Relaxed structures: Li2Ag3In3

Biaxial strain was applied to Li2Ag3In3 in the (001) plane. Positive strain is tensile. Indices refer to the conventional cell of the ordered crystal (Cm). On the tetragonal axes of the simpler crystal in which Ag and In aren't told apart, (001) is of the type {101}. The atoms and the rest of the lattice relaxed, so that the only stress is the imposed one.

Li2Ag3In3 (Cm), -1.5% biaxial strain in the (001) plane, relaxed in PBE (VASP):
{"group": "Cm", "cell": {"a": 8.707, "b": 4.425, "c": 8.87, "beta": 117.62}, "sites": [["Ag", "2a", 0.1275, 0, 0.3778], ["Ag", "2a", 0.2469, 0, 0.7501], ["Ag", "2a", 0.2526, 0.5, 0.2476], ["In", "2a", 0.1226, 0.5, 0.8743], ["In", "2a", 0.3633, 0.5, 0.6107], ["In", "2a", 0.3861, 0, 0.1364], ["Li", "2a", 0.0057, 0, 0.0105], ["Li", "2a", 0.4953, 0, 0.4927]]}

Li2Ag3In3 (Cm), +1.5% biaxial strain in the (001) plane, relaxed in PBE (VASP):
{"group": "Cm", "cell": {"a": 8.973, "b": 4.56, "c": 8.886, "beta": 120.23}, "sites": [["Ag", "2a", 0.0055, 0.5, 0.7499], ["Ag", "2a", 0.2475, 0, 0.3754], ["Ag", "2a", 0.4913, 0, 0.2475], ["In", "2a", 0.2476, 0.5, 0.138], ["In", "2a", 0.2497, 0, 0.872], ["In", "2a", 0.2529, 0.5, 0.6118], ["Li", "2a", 0.0026, 0, 0.0114], ["Li", "2a", 0.0029, 0, 0.4939]]}

Li2Ag3In3 (Cm), +3% biaxial strain in the (001) plane, relaxed in PBE (VASP) (doubtful):
{"group": "Cm", "cell": {"a": 9.106, "b": 4.627, "c": 8.82, "beta": 120.41}, "sites": [["Ag", "2a", 0.0073, 0.5, 0.7496], ["Ag", "2a", 0.2477, 0, 0.375], ["Ag", "2a", 0.4888, 0, 0.2478], ["In", "2a", 0.2444, 0.5, 0.1388], ["In", "2a", 0.2489, 0, 0.8712], ["In", "2a", 0.2562, 0.5, 0.6116], ["Li", "2a", 0.0066, 0, 0.4933], ["Li", "2a", 0.5, 0.5, 0.0126]]}

Li2Ag3In3 (Cm), +3% biaxial strain in the (001) plane, other dimensions held, relaxed in PBE (VASP):
{"group": "Cm", "cell": {"a": 9.105, "b": 4.627, "c": 8.926, "beta": 119.44}, "sites": [["Ag", "2a", 0.2423, 0, 0.7524], ["Ag", "2a", 0.2572, 0.5, 0.2504], ["Ag", "2a", 0.3738, 0.5, 0.6247], ["In", "2a", 0.1066, 0.5, 0.8621], ["In", "2a", 0.1439, 0, 0.3883], ["In", "2a", 0.3772, 0, 0.1283], ["Li", "2a", 0.0126, 0.5, 0.5072], ["Li", "2a", 0.4864, 0.5, 0.9866]]}
